Relaxed structures from a DFT study of Cu on Mg's site in MgO (Fm-3m)

They can include metastable forms and reference structures, such as a clean host or a free molecule. Learned potentials proposed many of the starting structures, and made any amorphous part.

A periodic cell (CuMg38O39, charge +3), relaxed in HSE06:
78
Lattice="-6.306 4.204 6.306 -6.306 -6.306 4.204 6.306 4.204 6.306" pbc="T T T"
O 0.006 0.008 1.906
O -2.084 -2.084 2.098
Mg -2.131 0.008 2.141
Mg -4.165 -4.165 4.207
O -4.224 -2.102 4.212
Mg -2.106 -2.092 4.202
Mg -4.194 0.018 4.212
O -2.076 0.006 4.204
O -4.204 2.121 4.226
Mg -2.095 2.108 4.208
O 0.008 2.079 4.203
Mg 2.113 2.109 4.21
Mg 0.004 0.015 4.314
Mg -6.304 -4.181 6.339
O -4.21 -4.214 6.299
O -6.299 -2.135 6.286
Mg -4.19 -2.112 6.309
O -2.074 -2.095 6.319
Mg -6.3 -0.101 6.319
O -4.222 0.012 6.31
Mg -2.103 0.004 6.326
O 0.006 -0.015 6.348
Mg -4.166 2.075 6.313
O -2.106 2.129 6.315
Mg 0.007 2.106 6.324
O 2.115 2.128 6.314
O -6.302 2.312 6.312
Cu -6.297 4.208 6.313
O -8.41 -2.098 8.434
Mg -6.298 -2.109 8.408
O -4.189 -2.098 8.432
Mg -2.131 -2.096 8.379
Mg -8.405 0.007 8.412
O -6.302 0.014 8.382
Mg -4.195 0.006 8.415
O -2.088 -0.005 8.426
Mg 0.005 0.035 8.393
Mg -6.301 2.081 8.436
O -4.21 2.122 8.401
Mg -2.098 2.106 8.415
O 0.006 2.102 8.444
Mg 2.111 2.107 8.414
Mg -4.164 4.212 8.447
O -2.105 4.213 8.393
Mg 0.007 4.221 8.419
O 2.116 4.212 8.396
O -10.672 -2.094 10.514
Mg -8.296 -2.095 10.516
O -6.294 -2.094 10.515
Mg -4.291 -2.094 10.516
O -1.92 -2.094 10.514
O 0.005 -0.201 10.513
O -8.408 -0.012 10.511
Mg -6.297 0.013 10.507
O -4.19 -0.01 10.513
Mg -2.131 0.04 10.515
O -6.302 2.135 10.484
Mg -4.193 2.111 10.506
O -2.075 2.103 10.519
Mg 0.004 2.203 10.506
O -4.222 4.21 10.508
Mg -2.104 4.222 10.517
O 0.004 4.244 10.542
O -2.085 6.323 10.527
Mg 0.007 6.293 10.487
Mg -6.299 2.103 12.527
Mg -8.406 0.007 12.619
O -6.303 0.036 12.625
Mg -4.198 0.006 12.62
O -2.09 -0.007 12.607
O -4.219 2.109 12.624
Mg -2.102 2.093 12.615
Mg -4.19 4.208 12.631
O -2.071 4.217 12.615
Mg -2.131 6.282 12.618
Mg -4.165 2.109 14.685
O -4.206 4.199 14.731
O -6.301 2.109 14.922
